Relaxed structures: InGa5P3As3

A uniaxial stress strained InGa5P3As3 along [001]. Positive strain is tensile. Indices refer to the conventional cell of the ordered crystal (Pm). The atoms and the rest of the lattice relaxed, so that the only stress is the imposed one.

InGa5P3As3 (Pm), +1% uniaxial strain along [001], relaxed in PBEsol (VASP):
{"group": "Pm", "cell": {"a": 5.579, "b": 3.963, "c": 12.08, "beta": 90.1}, "sites": [["As", "1a", 0.746, 0, 0.4862], ["As", "1b", 0.2454, 0.5, 0.0051], ["As", "1b", 0.2847, 0.5, 0.6664], ["Ga", "1a", 0.0067, 0, 0.323], ["Ga", "1a", 0.9877, 0, 0.0064], ["Ga", "1b", 0.4922, 0.5, 0.4871], ["Ga", "1b", 0.5053, 0.5, 0.1709], ["Ga", "1b", 0.5076, 0.5, 0.8414], ["In", "1a", 0.9904, 0, 0.6716], ["P", "1a", 0.7418, 0, 0.8473], ["P", "1a", 0.7463, 0, 0.1677], ["P", "1b", 0.2458, 0.5, 0.327]]}

InGa5P3As3 (Pm), +2% uniaxial strain along [001], relaxed in PBEsol (VASP):
{"group": "Pm", "cell": {"a": 5.552, "b": 3.963, "c": 12.199, "beta": 90.1}, "sites": [["As", "1a", 0.7469, 0, 0.4862], ["As", "1b", 0.246, 0.5, 0.0051], ["As", "1b", 0.2858, 0.5, 0.6663], ["Ga", "1a", 0.0059, 0, 0.3229], ["Ga", "1a", 0.9869, 0, 0.0065], ["Ga", "1b", 0.4917, 0.5, 0.4871], ["Ga", "1b", 0.5045, 0.5, 0.1709], ["Ga", "1b", 0.507, 0.5, 0.8414], ["In", "1a", 0.9897, 0, 0.6717], ["P", "1a", 0.7426, 0, 0.8473], ["P", "1a", 0.7468, 0, 0.1676], ["P", "1b", 0.2464, 0.5, 0.327]]}

InGa5P3As3 (Pm), +3% uniaxial strain along [001], relaxed in PBEsol (VASP):
{"group": "Pm", "cell": {"a": 5.524, "b": 3.963, "c": 12.319, "beta": 90.11}, "sites": [["As", "1a", 0.7478, 0, 0.4863], ["As", "1b", 0.2466, 0.5, 0.0052], ["As", "1b", 0.287, 0.5, 0.6663], ["Ga", "1a", 0.005, 0, 0.3228], ["Ga", "1a", 0.9861, 0, 0.0065], ["Ga", "1b", 0.4911, 0.5, 0.487], ["Ga", "1b", 0.5037, 0.5, 0.171], ["Ga", "1b", 0.5063, 0.5, 0.8414], ["In", "1a", 0.989, 0, 0.6717], ["P", "1a", 0.7434, 0, 0.8473], ["P", "1a", 0.7471, 0, 0.1676], ["P", "1b", 0.2468, 0.5, 0.327]]}

InGa5P3As3 (Pm), +3% uniaxial strain along [001], other dimensions held, relaxed in PBEsol (VASP):
{"group": "Pm", "cell": {"a": 5.608, "b": 3.965, "c": 12.319, "beta": 90.1}, "sites": [["As", "1a", 0.7473, 0, 0.4863], ["As", "1b", 0.2465, 0.5, 0.0052], ["As", "1b", 0.2858, 0.5, 0.6664], ["Ga", "1a", 0.0051, 0, 0.3229], ["Ga", "1a", 0.9864, 0, 0.0064], ["Ga", "1b", 0.4913, 0.5, 0.4871], ["Ga", "1b", 0.5039, 0.5, 0.171], ["Ga", "1b", 0.5066, 0.5, 0.8414], ["In", "1a", 0.9894, 0, 0.6716], ["P", "1a", 0.7433, 0, 0.8471], ["P", "1a", 0.7474, 0, 0.1676], ["P", "1b", 0.247, 0.5, 0.3271]]}
